Relaxed structures: SnSi3C4

A uniaxial stress strained SnSi3C4 along [100]. Positive strain is tensile. Indices refer to the conventional cell of the ordered crystal (Amm2). On the cubic axes of the simpler crystal in which Si and Sn aren't told apart, [100] is of the type <110>. The atoms and the rest of the lattice relaxed, so that the only stress is the imposed one.

SnSi3C4 (Amm2), relaxed in PBEsol (VASP):
{"group": "Amm2", "cell": {"a": 3.199, "b": 6.418, "c": 9.074}, "sites": [["C", "2a", 0, 0, 0.0001], ["C", "2a", 0, 0, 0.4799], ["C", "4e", 0.5, 0.2318, 0.2593], ["Si", "2b", 0.5, 0, 0.1272], ["Si", "4d", 0, 0.2465, 0.3745], ["Sn", "2b", 0.5, 0, 0.6252]]}

SnSi3C4 (Amm2), -1.6% uniaxial strain along [100], relaxed in PBEsol (VASP):
{"group": "Amm2", "cell": {"a": 3.148, "b": 6.415, "c": 9.13}, "sites": [["C", "2a", 0, 0, 0.4796], ["C", "2a", 0, 0, 0.9998], ["C", "4e", 0.5, 0.2315, 0.2587], ["Si", "2b", 0.5, 0, 0.1271], ["Si", "4d", 0, 0.2461, 0.3748], ["Sn", "2b", 0.5, 0, 0.6263]]}

SnSi3C4 (Amm2), -0.8% uniaxial strain along [100], relaxed in PBEsol (VASP):
{"group": "Amm2", "cell": {"a": 3.174, "b": 6.416, "c": 9.102}, "sites": [["C", "2a", 0, 0, 0.4798], ["C", "2a", 0, 0, 0], ["C", "4e", 0.5, 0.2316, 0.259], ["Si", "2b", 0.5, 0, 0.1271], ["Si", "4d", 0, 0.2463, 0.3747], ["Sn", "2b", 0.5, 0, 0.6258]]}

SnSi3C4 (Amm2), +0.8% uniaxial strain along [100], relaxed in PBEsol (VASP):
{"group": "Amm2", "cell": {"a": 3.225, "b": 6.419, "c": 9.045}, "sites": [["C", "2a", 0, 0, 0.0003], ["C", "2a", 0, 0, 0.48], ["C", "4e", 0.5, 0.2319, 0.2595], ["Si", "2b", 0.5, 0, 0.1272], ["Si", "4d", 0, 0.2466, 0.3744], ["Sn", "2b", 0.5, 0, 0.6246]]}

SnSi3C4 (Amm2), +1.6% uniaxial strain along [100], relaxed in PBEsol (VASP):
{"group": "Amm2", "cell": {"a": 3.251, "b": 6.421, "c": 9.016}, "sites": [["C", "2a", 0, 0, 0.0004], ["C", "2a", 0, 0, 0.4802], ["C", "4e", 0.5, 0.2321, 0.2598], ["Si", "2b", 0.5, 0, 0.1273], ["Si", "4d", 0, 0.2469, 0.3742], ["Sn", "2b", 0.5, 0, 0.6241]]}

SnSi3C4 (Amm2), +1.6% uniaxial strain along [100], other dimensions held, relaxed in PBEsol (VASP):
{"group": "Amm2", "cell": {"a": 3.251, "b": 6.418, "c": 9.074}, "sites": [["C", "2a", 0, 0, 0.0005], ["C", "2a", 0, 0, 0.4802], ["C", "4e", 0.5, 0.2323, 0.2597], ["Si", "2b", 0.5, 0, 0.1275], ["Si", "4d", 0, 0.2469, 0.3742], ["Sn", "2b", 0.5, 0, 0.6239]]}
